Relaxed structures: Pt3Cu4

Films of Pt3Cu4 were cut with (001) or (100) faces. Each has the bulk's composition, and bare surfaces. Indices refer to the conventional cell of the ordered crystal (C2/m). On the cubic axes of the simpler crystal in which Cu and Pt aren't told apart, (001) is of the type {331} and (100) is of the type {211}. The in-plane lattice was held at the bulk's, and all atoms relaxed.

Pt3Cu4 (C2/m), relaxed in PBEsol:
{"group": "C2/m", "cell": {"a": 11.045, "b": 2.715, "c": 6.456, "beta": 109.48}, "sites": [["Cu", "4i", 0.0779, 0.5, 0.7238], ["Cu", "4i", 0.2169, 0.5, 0.1388], ["Pt", "2a", 0, 0, 0], ["Pt", "4i", 0.1381, 0, 0.4306]]}

The (001) surface of Pt3Cu4 (C2/m), 12.2 Å film, relaxed in r2SCAN:
14
Lattice="2.7316 0 0 -1.3658 5.5478 0 0 0 24.3275" pbc="T T F"
Pt 0 2.776 6.603
Cu 1.366 0.678 7.408
Cu 1.366 4.3 8.231
Pt 0 2.168 9.132
Cu 1.366 0.043 9.942
Cu 1.366 3.631 10.813
Pt 0 1.548 11.718
Pt 0 4.924 12.609
Cu 1.366 2.841 13.514
Cu 0 0.881 14.386
Pt 0 4.304 15.195
Cu 1.366 2.172 16.097
Cu 0 0.246 16.919
Pt 0 3.696 17.724

The (001) surface of Pt3Cu4 (C2/m), 12.2 Å film, relaxed in PBEsol:
14
Lattice="2.7151 0 0 -1.3576 5.5227 0 0 0 24.3275" pbc="T T F"
Pt 0 2.766 6.629
Cu 1.358 0.669 7.42
Cu 1.358 4.275 8.256
Pt 0 2.146 9.144
Cu 1.358 0.04 9.959
Cu 1.358 3.608 10.816
Pt 0 1.54 11.725
Pt 0 4.903 12.603
Cu 1.358 2.835 13.511
Cu 0 0.88 14.369
Pt 0 4.297 15.183
Cu 1.358 2.168 16.072
Cu 0 0.251 16.908
Pt 0 3.676 17.698

The (100) surface of Pt3Cu4 (C2/m), 10.4 Å film, relaxed in r2SCAN:
14
Lattice="2.7316 0 0 0 6.4827 0 0 0 22.713" pbc="T T F"
Cu 0 4.342 6.625
Pt 1.366 2.279 7.327
Cu 0 0.187 7.868
Pt 1.366 4.64 8.766
Cu 0 2.563 9.561
Pt 1.366 0.437 10.172
Cu 0 4.747 11.032
Cu 1.366 2.698 11.681
Pt 0 0.526 12.541
Cu 1.366 4.882 13.152
Pt 0 2.805 13.947
Cu 1.366 0.776 14.845
Pt 0 5.166 15.386
Cu 1.366 3.103 16.088

The (100) surface of Pt3Cu4 (C2/m), 10.4 Å film, relaxed in PBEsol:
14
Lattice="2.7151 0 0 0 6.4562 0 0 0 22.713" pbc="T T F"
Cu 0 4.33 6.643
Pt 1.358 2.275 7.354
Cu 0 0.186 7.881
Pt 1.358 4.622 8.78
Cu 0 2.554 9.574
Pt 1.358 0.436 10.18
Cu 0 4.731 11.031
Cu 1.358 2.684 11.681
Pt 0 0.523 12.533
Cu 1.358 4.861 13.139
Pt 0 2.793 13.932
Cu 1.358 0.773 14.832
Pt 0 5.14 15.359
Cu 1.358 3.085 16.07
